Trigonal RbK4AgAs2 from first principles

This crystal was built from RbK4CuSb2 (R-3m) by replacing Sb by As, then replacing Cu by Ag.

How was it computed?
HSE06: hybrid DFT (VASP), gave the structure
r2SCAN: meta-GGA DFT (VASP), relaxed for itself
MACE-MPA-0: machine-learned potential, relaxed for itself
r2SCAN0: hybrid DFT (VASP), at the HSE06 geometry

Computing times, on virtual CPUs of a shared Intel Xeon server
Method | k-points | One run
HSE06 (VASP) | 3×3×3 | 5.4 min on 8 CPUs
r2SCAN (VASP) | 5×5×5 | 4.5 min on 4 CPUs
LAK (VASP) | 5×5×5 | 15 min on 1 CPU
r2SCAN0 (VASP) | 3×3×3 | 3.9 min on 8 CPUs
MACE-MPA-0 | n/a | under 1 s on 1 CPU
One run is the wall time to compute the 8-atom cell from scratch, at fixed geometry with those k-points, plus any analysis of its bands, orbitals and charges, which differs between methods. Semilocal runs correct the energies, forces and stresses of HSE06 (VASP) for a coarse k-mesh, and a single run's time leaves them out.

r2SCAN0 is a global hybrid on r2SCAN. r2SCAN0 typically makes a semiconductor's gap 0.7 eV too wide. The HSE06 k-mesh is coarse, which can put its gap about 0.05 eV off.

What does the calculation predict?
Property | Method and value
Band gap (eV) | HSE06 gives 1.23, r2SCAN gives 1.13, r2SCAN0 gives 2.11
Formation energy (eV/atom) | HSE06 gives −0.399, r2SCAN gives −0.480, MACE-MPA-0 gives −0.354
Volume per atom (Å³) | HSE06 gives 33.53, r2SCAN gives 32.88, MACE-MPA-0 gives 33.62
Bulk modulus (GPa) | MACE-MPA-0 gives 16
Harmonic-mean electron mass (m_e) | HSE06 gives 0.197, r2SCAN gives 0.218

In HSE06 the gap is indirect; the conduction edge is mainly As s, Ag d and K s. Local-orbital AM05 in the program SIESTA disagrees on the band gap, giving 0.60 eV.

What is known of its stability?
At 0 K, MACE-MPA-0 finds no imaginary vibration in a supercell of 32 atoms.

Where are the atoms?
{"space_group": "R-3m (No. 166, hexagonal axes)", "abc_angstrom": [5.77, 5.77, 27.912], "angles": [90, 90, 120], "sites": [["K", "6c", 0, 0, 0.1291], ["K", "6c", 0, 0, 0.2816], ["Ag", "3b", 0, 0, 0.5], ["Rb", "3a", 0, 0, 0], ["As", "6c", 0, 0, 0.4096]]}